Relaxed structures: Zn2TiO4

One point defect at a time was put into Zn2TiO4: Ti vacancy; Zn vacancy (6-fold site); H interstitial. The perfect cell has 28 atoms. Its lattice was held, and the atoms relaxed.

A neutral Ti vacancy in Zn2TiO4 (P4322), 28-atom cell, spin-polarized, relaxed in r2SCAN (VASP):
27
Lattice="6.0116 0 0 0 6.0116 0 0 0 8.3958" pbc="T T T"
Zn 0.008 1.512 0.043
Ti 2.91 1.619 0.113
Zn 4.494 4.608 0.988
O 3.037 1.423 1.936
O 0.018 1.212 2.035
Zn 1.611 0 2.099
O 0.018 4.8 2.163
O 3.037 4.588 2.261
Zn 4.494 1.404 3.21
Ti 2.91 4.393 4.085
Zn 0.008 4.5 4.155
O 1.654 5.885 4.224
O 4.403 3.051 4.314
O 1.519 3.175 4.275
O 4.474 5.811 4.333
Zn 1.514 1.503 5.267
O 3.145 4.422 6.19
Zn 4.472 0 6.297
O 5.859 1.583 6.321
Ti 4.564 3.006 6.297
O 5.859 4.428 6.273
O 3.145 1.59 6.404
Zn 1.514 4.509 7.327
O 4.474 0.201 8.261
O 1.519 2.837 8.318
O 4.403 2.961 8.28
O 1.654 0.126 8.37

A neutral Ti vacancy in Zn2TiO4 (P4322), 28-atom cell, spin-polarized, relaxed in PBEsol (VASP):
27
Lattice="6.0008 0 0 0 6.0008 0 0 0 8.3678" pbc="T T T"
Zn 0.003 1.514 0.047
Ti 2.9 1.62 0.117
Zn 4.505 4.607 0.989
O 3.043 1.425 1.933
O 0.031 1.221 2.025
Zn 1.611 0 2.092
O 0.031 4.78 2.159
O 3.043 4.576 2.251
Zn 4.505 1.394 3.195
Ti 2.9 4.38 4.067
Zn 0.003 4.487 4.137
O 1.657 5.876 4.216
O 4.386 3.038 4.298
O 1.514 3.163 4.257
O 4.458 5.796 4.317
Zn 1.508 1.499 5.253
O 3.131 4.406 6.165
O 5.848 4.416 6.246
Zn 4.459 0 6.276
O 5.848 1.585 6.306
Ti 4.539 3 6.276
O 3.131 1.595 6.387
Zn 1.508 4.502 7.299
O 4.458 0.205 8.234
O 1.657 0.125 8.335
O 1.514 2.838 8.295
O 4.386 2.963 8.253

A neutral Zn vacancy (6-fold site) in Zn2TiO4 (P4322), 28-atom cell, relaxed in r2SCAN (VASP):
27
Lattice="6.0116 0 0 0 6.0116 0 0 0 8.3958" pbc="T T T"
O 1.721 0.077 0.02
Ti 3.006 1.524 0
O 1.637 2.939 0.159
Zn 4.454 4.498 1.057
O 2.904 1.617 1.981
Ti 1.36 2.946 2.024
Zn 1.408 6.011 2.013
O 0.11 4.423 2.096
O 2.877 4.447 2.239
O 0.171 1.572 2.252
Zn 4.481 1.514 3.183
O 1.591 3.143 4.084
Zn 0 4.54 4.198
Ti 3.006 4.541 4.198
O 1.581 5.865 4.165
O 4.43 5.865 4.231
O 4.421 3.143 4.312
Zn 1.53 1.514 5.213
O 5.841 1.572 6.144
O 3.135 4.447 6.156
O 5.902 4.423 6.3
O 3.108 1.617 6.414
Ti 4.652 2.946 6.372
Zn 4.603 6.011 6.383
Zn 1.558 4.498 7.339
O 4.375 2.939 8.237
O 4.291 0.077 8.376

A neutral Zn vacancy (6-fold site) in Zn2TiO4 (P4322), 28-atom cell, relaxed in PBEsol (VASP):
27
Lattice="6.0008 0 0 0 6.0008 0 0 0 8.3678" pbc="T T T"
O 1.705 0.085 0.021
Ti 3 1.506 0
O 1.635 2.932 0.158
Zn 4.452 4.49 1.046
Zn 1.416 0 2.012
O 2.91 1.624 1.976
Ti 1.364 2.94 2.01
O 0.114 4.413 2.091
O 0.174 1.576 2.246
O 2.879 4.437 2.23
Zn 4.48 1.507 3.179
O 1.596 3.136 4.074
O 1.581 5.856 4.141
Zn 0 4.526 4.184
Ti 3 4.518 4.184
O 4.42 5.856 4.227
O 4.405 3.136 4.294
Zn 1.521 1.507 5.189
O 5.827 1.576 6.122
O 3.121 4.437 6.138
O 5.887 4.413 6.277
Zn 4.585 0 6.355
O 3.09 1.624 6.391
Ti 4.636 2.94 6.357
Zn 1.549 4.49 7.322
O 4.366 2.932 8.21
O 4.295 0.085 8.346

A neutral H interstitial in Zn2TiO4 (P4322), 28-atom cell, spin-polarized, relaxed in r2SCAN (VASP):
29
Lattice="6.0116 0 0 0 6.0116 0 0 0 8.3958" pbc="T T T"
O 1.565 0.149 0.037
O 4.393 0.189 0.039
Zn 5.985 1.494 0.043
Ti 2.936 1.44 0.054
O 1.559 2.919 0.137
Zn 4.5 4.52 1.025
O 2.87 1.626 1.986
O 0.114 1.631 2.086
Ti 1.44 3.105 2.131
Zn 1.408 0.068 2.186
O 2.925 4.44 2.189
O 0.075 4.49 2.22
Zn 4.473 1.728 3.09
H 4.936 5.566 3.241
O 4.456 5.93 4.021
O 1.611 2.978 4.136
Ti 2.905 4.476 4.162
O 1.551 5.825 4.249
O 4.435 3.17 4.372
Zn 0.126 4.343 4.417
Zn 1.467 1.428 5.335
O 3.137 4.492 6.192
O 5.799 1.574 6.322
Ti 4.496 3.003 6.372
O 5.864 4.41 6.388
Zn 4.547 5.986 6.383
O 3.079 1.607 6.458
Zn 1.554 4.502 7.385
O 4.376 2.934 8.286

A neutral H interstitial in Zn2TiO4 (P4322), 28-atom cell, spin-polarized, relaxed in PBEsol (VASP):
29
Lattice="6.0008 0 0 0 6.0008 0 0 0 8.3678" pbc="T T T"
O 4.384 0.184 0.048
Ti 2.95 1.456 0.045
Zn 5.975 1.487 0.037
O 1.55 0.169 0.055
O 1.556 2.957 0.134
Zn 4.477 4.516 1.049
O 2.861 1.639 1.989
O 0.116 1.633 2.1
Ti 1.418 3.063 2.071
Zn 1.433 0.049 2.166
O 2.893 4.414 2.216
O 0.069 4.483 2.236
Zn 4.449 1.713 3.092
H 4.965 5.513 3.218
O 4.437 5.901 3.981
O 1.642 2.992 4.103
Ti 2.916 4.46 4.177
O 1.57 5.815 4.231
O 4.428 3.168 4.352
Zn 0.144 4.32 4.405
Zn 1.465 1.43 5.298
O 3.112 4.49 6.156
O 5.792 1.564 6.291
O 3.052 1.615 6.425
Ti 4.49 2.975 6.361
O 5.846 4.409 6.358
Zn 4.535 5.967 6.368
Zn 1.532 4.537 7.353
O 4.366 2.944 8.278
